Relaxed structures: La2Sn5

In La2Sn5, one La atom in 8 (12-fold site) was replaced by K, Ba or Hf. All runs used one cell of 28 atoms, in which the atoms and the lattice relaxed.

La2Sn5 (P2/m), relaxed in PBEsol:
{"group": "P2/m", "cell": {"a": 4.642, "b": 4.695, "c": 17.541, "beta": 97.48}, "sites": [["La", "2m", 0.2972, 0, 0.5932], ["La", "2m", 0.4309, 0, 0.8623], ["Sn", "1a", 0, 0, 0], ["Sn", "1e", 0.5, 0.5, 0], ["Sn", "2m", 0.1381, 0, 0.2756], ["Sn", "2n", 0.0716, 0.5, 0.1427], ["Sn", "2n", 0.2199, 0.5, 0.4399], ["Sn", "2n", 0.3612, 0.5, 0.7237]]}

La2Sn5 (P2/m), relaxed in HSE06:
{"group": "P2/m", "cell": {"a": 4.647, "b": 4.707, "c": 18.122, "beta": 97.29}, "sites": [["La", "2m", 0.2983, 0, 0.5957], ["La", "2m", 0.4313, 0, 0.8643], ["Sn", "1a", 0, 0, 0], ["Sn", "1e", 0.5, 0.5, 0], ["Sn", "2m", 0.1371, 0, 0.2733], ["Sn", "2n", 0.0737, 0.5, 0.1459], ["Sn", "2n", 0.2221, 0.5, 0.4445], ["Sn", "2n", 0.3625, 0.5, 0.726]]}

K substituting for La (12-fold site) in La2Sn5 (P2/m), 1 in 8, relaxed in PBEsol:
28
Lattice="-4.6185 -0.0037 4.6956 -4.6185 -0.0037 -4.6956 2.2945 -17.5536 0" pbc="T T T"
Sn -4.619 -12.698 -2.351
Sn -2.311 -4.856 -2.362
Sn -4.634 -17.549 -2.332
Sn -2.32 -15.069 -2.35
Sn -2.32 -9.821 -2.344
Sn -4.624 -7.752 -2.349
Sn -4.624 -2.564 -2.347
Sn -6.926 -17.547 0
Sn -2.343 -17.545 0
La -4.631 -15.088 0
La -0.016 -15.09 0
Sn -6.94 -12.717 0
Sn -2.316 -12.711 0
La -4.63 -10.423 0
La -0.009 -10.418 0
La -6.932 -7.179 0
La -2.315 -7.161 0
Sn -4.644 -4.831 0
Sn 0.009 -4.831 0
K -6.934 -2.4 0
La -2.313 -2.408 0
Sn -4.634 -17.549 2.332
Sn -2.32 -15.069 2.35
Sn -2.32 -9.821 2.344
Sn -4.624 -7.752 2.349
Sn -4.624 -2.564 2.347
Sn -4.619 -12.698 2.351
Sn -2.311 -4.856 2.362

K substituting for La (12-fold site) in La2Sn5 (P2/m), 1 in 8, relaxed in r2SCAN:
28
Lattice="-4.5899 -0.001 4.6859 -4.5899 -0.001 -4.6859 2.2918 -18.8196 0" pbc="T T T"
Sn -2.294 -5.175 -2.367
Sn -0.007 -18.705 -2.333
Sn -2.297 -16.18 -2.343
Sn -4.59 -13.643 -2.337
Sn -2.297 -10.388 -2.34
Sn -4.592 -8.485 -2.342
Sn -4.591 -3.072 -2.344
Sn -6.891 -18.705 0
Sn -2.295 -18.704 0
La -4.592 -16.134 0
La -0.002 -16.086 0
Sn -6.881 -13.665 0
Sn -2.304 -13.662 0
La -4.593 -11.252 0
La -0.001 -11.251 0
La -6.886 -7.645 0
La -2.296 -7.612 0
Sn -4.609 -5.144 0
Sn 0.02 -5.143 0
K -6.886 -2.411 0
La -2.296 -2.432 0
Sn -0.007 -18.705 2.333
Sn -2.297 -16.18 2.343
Sn -4.59 -13.643 2.337
Sn -2.297 -10.388 2.34
Sn -4.592 -8.485 2.342
Sn -4.591 -3.072 2.344
Sn -2.294 -5.175 2.367

K substituting for La (12-fold site) in La2Sn5 (P2/m), 1 in 8, relaxed in HSE06:
28
Lattice="-4.5995 -0.0016 4.6959 -4.5995 -0.0016 -4.6959 2.294 -18.4212 0" pbc="T T T"
Sn -2.298 -5.065 -2.374
Sn -4.608 -18.362 -2.341
Sn -2.305 -15.832 -2.348
Sn -4.597 -13.343 -2.348
Sn -2.305 -10.205 -2.344
Sn -4.604 -8.251 -2.347
Sn -4.598 -2.896 -2.348
Sn -6.891 -18.355 0
Sn -2.317 -18.354 0
La -4.605 -15.793 0
La -0.006 -15.776 0
Sn -6.904 -13.363 0
Sn -2.306 -13.359 0
La -4.606 -10.987 0
La -0.004 -10.982 0
La -6.903 -7.498 0
La -2.304 -7.461 0
Sn -4.628 -5.039 0
Sn 0.022 -5.039 0
K -6.899 -2.425 0
La -2.298 -2.448 0
Sn -4.608 -18.362 2.341
Sn -2.305 -15.832 2.348
Sn -4.597 -13.343 2.348
Sn -2.305 -10.205 2.344
Sn -4.604 -8.251 2.347
Sn -4.598 -2.896 2.348
Sn -2.298 -5.065 2.374

Ba substituting for La (12-fold site) in La2Sn5 (P2/m), 1 in 8, relaxed in PBEsol:
28
Lattice="-4.6487 -0.0046 4.7117 -4.6487 -0.0046 -4.7117 2.3064 -17.5152 0" pbc="T T T"
Sn -2.338 -15.007 -2.356
Sn -2.337 -9.818 -2.356
Sn -4.653 -7.728 -2.356
Sn -4.655 -2.587 -2.356
Sn -0.021 -17.467 -2.324
Sn -4.65 -12.659 -2.349
Sn -2.334 -4.889 -2.337
Sn -2.31 -17.467 0
Sn 2.272 -17.463 0
La -4.664 -15.075 0
La -0.015 -15.026 0
Sn -6.978 -12.676 0
Sn -2.343 -12.672 0
La -4.664 -10.39 0
La -0.012 -10.392 0
La -6.977 -7.16 0
La -2.327 -7.181 0
Sn -4.635 -4.875 0
Sn -0.028 -4.871 0
Ba -6.978 -2.395 0
La -2.329 -2.413 0
Sn -0.021 -17.467 2.324
Sn -4.65 -12.659 2.349
Sn -2.334 -4.889 2.337
Sn -2.338 -15.007 2.356
Sn -2.337 -9.818 2.356
Sn -4.653 -7.728 2.356
Sn -4.655 -2.587 2.356

Ba substituting for La (12-fold site) in La2Sn5 (P2/m), 1 in 8, relaxed in r2SCAN:
28
Lattice="-4.6224 -0.0018 4.7184 -4.6224 -0.0018 -4.7184 2.3054 -18.744 0" pbc="T T T"
Sn -2.315 -16.013 -2.359
Sn -2.314 -10.38 -2.359
Sn -4.624 -8.459 -2.359
Sn -2.313 -5.215 -2.357
Sn -4.626 -3.157 -2.359
Sn -0.011 -18.574 -2.28
Sn -4.624 -13.568 -2.336
Sn -2.242 -18.567 0
Sn 2.228 -18.565 0
La -4.627 -16.087 0
La -0.004 -15.97 0
Sn -6.913 -13.589 0
Sn -2.34 -13.586 0
La -4.625 -11.189 0
La -0.003 -11.207 0
La -6.936 -7.643 0
La -2.31 -7.64 0
Sn -4.617 -5.192 0
Sn -0.005 -5.189 0
Ba -6.936 -2.363 0
La -2.314 -2.43 0
Sn -0.011 -18.574 2.28
Sn -4.624 -13.568 2.336
Sn -2.315 -16.013 2.359
Sn -2.314 -10.38 2.359
Sn -4.624 -8.459 2.359
Sn -2.313 -5.215 2.357
Sn -4.626 -3.157 2.359

Ba substituting for La (12-fold site) in La2Sn5 (P2/m), 1 in 8, relaxed in HSE06:
28
Lattice="-4.6415 -0.0045 4.7329 -4.6415 -0.0045 -4.7329 2.3039 -18.2013 0" pbc="T T T"
Sn -2.335 -15.557 -2.366
Sn -4.645 -13.171 -2.352
Sn -2.332 -10.124 -2.367
Sn -4.648 -8.134 -2.365
Sn -2.328 -5.058 -2.359
Sn -4.644 -2.895 -2.366
Sn -0.021 -18.107 -2.309
Sn -2.281 -18.102 0
Sn 2.25 -18.097 0
La -4.657 -15.643 0
La -0.014 -15.557 0
Sn -6.959 -13.192 0
Sn -2.349 -13.187 0
La -4.654 -10.839 0
La -0.011 -10.845 0
La -6.97 -7.423 0
La -2.324 -7.426 0
Sn -4.638 -5.043 0
Sn -0.014 -5.037 0
La -2.321 -2.454 0
Ba -6.965 -2.4 0
Sn -0.021 -18.107 2.309
Sn -2.335 -15.557 2.366
Sn -4.645 -13.171 2.352
Sn -2.332 -10.124 2.367
Sn -4.648 -8.134 2.365
Sn -2.328 -5.058 2.359
Sn -4.644 -2.895 2.366

Hf substituting for La (12-fold site) in La2Sn5 (P2/m), 1 in 8, relaxed in PBEsol:
28
Lattice="-4.6141 -0.0023 4.6614 -4.6141 -0.0023 -4.6614 2.2982 -17.3519 0" pbc="T T T"
Sn -4.626 -12.59 -2.351
Sn -2.309 -4.7 -2.407
Sn -2.317 -14.876 -2.329
Sn -2.312 -9.701 -2.322
Sn -4.619 -7.648 -2.331
Sn -4.611 -2.43 -2.336
Sn -6.923 -0.09 -2.242
La -0.009 -15.075 0
La -4.625 -14.956 0
Sn -6.952 -12.602 0
Sn -2.295 -12.599 0
La -4.62 -10.322 0
La -0.011 -10.295 0
La -6.922 -7.06 0
La -2.311 -6.946 0
Sn -4.7 -4.691 0
Sn 0.087 -4.685 0
Hf -6.903 -2.425 0
La -2.309 -2.378 0
Sn -9.134 -0.099 0
Sn -4.707 -0.088 0
Sn -6.923 -0.09 2.242
Sn -2.317 -14.876 2.329
Sn -2.312 -9.701 2.322
Sn -4.619 -7.648 2.331
Sn -4.611 -2.43 2.336
Sn -4.626 -12.59 2.351
Sn -2.309 -4.7 2.407

Hf substituting for La (12-fold site) in La2Sn5 (P2/m), 1 in 8, relaxed in HSE06 (doubtful: this method may have relaxed the cell to another structure than the given one):
28
Lattice="-4.6364 0.0018 4.6524 -4.6364 0.0018 -4.6524 2.3251 -17.9986 0" pbc="T T T"
Sn -4.496 -2.515 -2.495
Sn -4.673 -13.096 -2.361
Sn -2.338 -4.821 -2.43
Sn -2.364 -15.341 -2.333
Sn -2.352 -9.972 -2.321
Sn -4.665 -8 -2.326
Sn -7.013 -0.119 -2.191
La -0.051 -15.724 0
La -4.678 -15.552 0
Sn -7.024 -13.091 0
Sn -2.321 -13.116 0
La -4.665 -10.746 0
La -0.04 -10.71 0
La -6.97 -7.278 0
La -2.349 -7.158 0
Sn -4.669 -4.858 0
Sn 0.113 -4.812 0
Hf -6.489 -2.519 0
La -2.337 -2.441 0
Sn -9.177 -0.113 0
Sn -4.733 -0.082 0
Sn -7.013 -0.119 2.191
Sn -2.364 -15.341 2.333
Sn -2.352 -9.972 2.321
Sn -4.665 -8 2.326
Sn -4.673 -13.096 2.361
Sn -2.338 -4.821 2.43
Sn -4.496 -2.515 2.495
